Relaxed structures: Rh2InSn

Films of Rh2InSn with (100) faces were cut to different thicknesses. Each has the bulk's composition, and bare surfaces. Indices refer to the conventional cell of the ordered crystal (I4/mmm). On the cubic axes of the simpler crystal in which In and Sn aren't told apart, (100) is of the type {110}. The in-plane lattice was held at the bulk's, and all atoms relaxed.

Rh2InSn (I4/mmm), relaxed in PBEsol (GPAW):
{"group": "I4/mmm", "cell": {"a": 4.357, "c": 6.964}, "sites": [["In", "2a", 0, 0, 0], ["Rh", "4d", 0, 0.5, 0.25], ["Sn", "2b", 0, 0, 0.5]]}

Rh2InSn (I4/mmm), relaxed in SCAN+rVV10 (VASP):
{"group": "I4/mmm", "cell": {"a": 4.337, "c": 6.965}, "sites": [["In", "2a", 0, 0, 0], ["Rh", "4d", 0, 0.5, 0.25], ["Sn", "2b", 0, 0, 0.5]]}

Rh2InSn (I4/mmm), relaxed in WC (SIESTA):
{"group": "I4/mmm", "cell": {"a": 4.389, "c": 7.001}, "sites": [["In", "2a", 0, 0, 0], ["Rh", "4d", 0, 0.5, 0.25], ["Sn", "2b", 0, 0, 0.5]]}

The (100) surface of Rh2InSn (I4/mmm), 4.4 Å film, relaxed in r2SCAN (VASP):
8
Lattice="4.3762 0 0 0 6.9921 0 0 0 15.1756" pbc="T T F"
In 2.188 3.496 6.315
Sn 2.188 0 6.485
Rh 0 1.688 6.617
Rh 0 5.304 6.617
Rh 2.188 1.808 8.559
Rh 2.188 5.185 8.559
Sn 0 3.496 8.691
In 0 0 8.86

The (100) surface of Rh2InSn (I4/mmm), 4.4 Å film, relaxed in PBEsol (GPAW):
8
Lattice="4.3568 0 0 0 6.9637 0 0 0 15.1756" pbc="T T F"
In 2.178 3.482 6.319
Sn 2.178 0 6.477
Rh 0 1.679 6.625
Rh 0 5.285 6.625
Rh 2.178 1.803 8.55
Rh 2.178 5.161 8.55
Sn 0 3.482 8.698
In 0 0 8.856

The (100) surface of Rh2InSn (I4/mmm), 4.4 Å film, relaxed in SCAN+rVV10 (VASP):
8
Lattice="4.3371 0 0 0 6.9655 0 0 0 15.1756" pbc="T T F"
In 2.169 3.483 6.319
Sn 2.169 0 6.49
Rh 0 1.658 6.633
Rh 0 5.308 6.633
Rh 2.169 1.825 8.543
Rh 2.169 5.14 8.543
Sn 0 3.483 8.685
In 0 0 8.857

The (100) surface of Rh2InSn (I4/mmm), 4.4 Å film, relaxed in WC (SIESTA):
8
Lattice="4.3891 0 0 0 6.9993 0 0 0 15.1756" pbc="T T F"
In 2.195 3.5 6.293
Sn 2.195 0 6.439
Rh 0 1.699 6.64
Rh 0 5.301 6.64
Rh 2.195 1.801 8.535
Rh 2.195 5.198 8.535
Sn 0 3.5 8.737
In 0 0 8.883

The (100) surface of Rh2InSn (I4/mmm), 6.5 Å film, relaxed in r2SCAN (VASP):
12
Lattice="4.3762 0 0 0 6.9921 0 0 0 17.3512" pbc="T T F"
In 2.188 3.496 6.268
Sn 2.188 0 6.409
Rh 0 1.726 6.647
Rh 0 5.266 6.647
In 0 0 8.676
Rh 2.188 1.794 8.676
Sn 0 3.496 8.676
Rh 2.188 5.198 8.676
Rh 0 1.726 10.704
Rh 0 5.266 10.704
Sn 2.188 0 10.942
In 2.188 3.496 11.083

The (100) surface of Rh2InSn (I4/mmm), 6.5 Å film, relaxed in PBEsol (GPAW):
12
Lattice="4.3568 0 0 0 6.9637 0 0 0 17.3512" pbc="T T F"
In 2.178 3.482 6.283
Sn 2.178 0 6.414
Rh 0 1.718 6.656
Rh 0 5.245 6.656
In 0 0 8.676
Rh 2.178 1.785 8.676
Sn 0 3.482 8.676
Rh 2.178 5.179 8.676
Rh 0 1.718 10.695
Rh 0 5.245 10.695
Sn 2.178 0 10.937
In 2.178 3.482 11.068

The (100) surface of Rh2InSn (I4/mmm), 6.5 Å film, relaxed in SCAN+rVV10 (VASP):
12
Lattice="4.3371 0 0 0 6.9655 0 0 0 17.3512" pbc="T T F"
In 2.169 3.483 6.276
Sn 2.169 0 6.421
Rh 0 1.714 6.664
Rh 0 5.252 6.664
In 0 0 8.676
Rh 2.169 1.789 8.676
Sn 0 3.483 8.676
Rh 2.169 5.176 8.676
Rh 0 1.714 10.687
Rh 0 5.252 10.687
Sn 2.169 0 10.931
In 2.169 3.483 11.075

The (100) surface of Rh2InSn (I4/mmm), 6.5 Å film, relaxed in WC (SIESTA):
12
Lattice="4.3891 0 0 0 6.9993 0 0 0 17.3512" pbc="T T F"
In 2.195 3.5 6.252
Sn 2.195 0 6.393
Rh 0 1.732 6.649
Rh 0 5.267 6.649
In 0 0 8.676
Rh 2.195 1.788 8.676
Sn 0 3.5 8.676
Rh 2.195 5.212 8.676
Rh 0 1.732 10.702
Rh 0 5.267 10.702
Sn 2.195 0 10.958
In 2.195 3.5 11.099

The (100) surface of Rh2InSn (I4/mmm), 8.7 Å film, relaxed in r2SCAN (VASP):
16
Lattice="4.3762 0 0 0 6.9921 0 0 0 19.5268" pbc="T T F"
Sn 2.188 0 6.316
In 2.188 3.496 6.281
Rh 0 1.667 6.634
Rh 0 5.325 6.634
Sn 0 3.496 8.587
In 0 0 8.695
Rh 2.188 1.743 8.732
Rh 2.188 5.249 8.732
Rh 0 1.753 10.795
In 2.188 3.496 10.832
Rh 0 5.239 10.795
Sn 2.188 0 10.94
Rh 2.188 1.829 12.893
Rh 2.188 5.163 12.893
In 0 0 13.246
Sn 0 3.496 13.21

The (100) surface of Rh2InSn (I4/mmm), 8.7 Å film, relaxed in PBEsol (GPAW):
16
Lattice="4.3568 0 0 0 6.9637 0 0 0 19.5268" pbc="T T F"
Sn 2.178 0 6.333
In 2.178 3.482 6.298
Rh 0 1.663 6.647
Rh 0 5.301 6.647
Sn 0 3.482 8.595
In 0 0 8.701
Rh 2.178 1.733 8.736
Rh 2.178 5.231 8.736
Rh 0 1.749 10.79
In 2.178 3.482 10.826
Rh 0 5.215 10.79
Sn 2.178 0 10.931
Rh 2.178 1.819 12.879
Rh 2.178 5.144 12.879
In 0 0 13.229
Sn 0 3.482 13.194

The (100) surface of Rh2InSn (I4/mmm), 8.7 Å film, relaxed in SCAN+rVV10 (VASP):
16
Lattice="4.3371 0 0 0 6.9655 0 0 0 19.5268" pbc="T T F"
Sn 2.169 0 6.327
In 2.169 3.483 6.302
Rh 0 1.646 6.657
Rh 0 5.32 6.657
Sn 0 3.483 8.587
In 0 0 8.711
Rh 2.169 1.74 8.743
Rh 2.169 5.226 8.743
Rh 0 1.743 10.783
In 2.169 3.483 10.816
Rh 0 5.223 10.783
Sn 2.169 0 10.94
Rh 2.169 1.837 12.87
Rh 2.169 5.129 12.87
In 0 0 13.225
Sn 0 3.483 13.2

The (100) surface of Rh2InSn (I4/mmm), 8.7 Å film, relaxed in WC (SIESTA):
16
Lattice="4.3891 0 0 0 6.9993 0 0 0 19.5268" pbc="T T F"
Sn 2.195 0 6.311
In 2.195 3.5 6.259
Rh 0 1.681 6.637
Rh 0 5.318 6.637
Sn 0 3.5 8.599
In 0 0 8.697
Rh 2.195 1.737 8.729
Rh 2.195 5.262 8.729
Rh 0 1.762 10.798
In 2.195 3.5 10.83
Rh 0 5.237 10.798
Sn 2.195 0 10.927
Rh 2.195 1.818 12.89
Rh 2.195 5.181 12.89
Sn 0 3.5 13.215
In 0 0 13.268
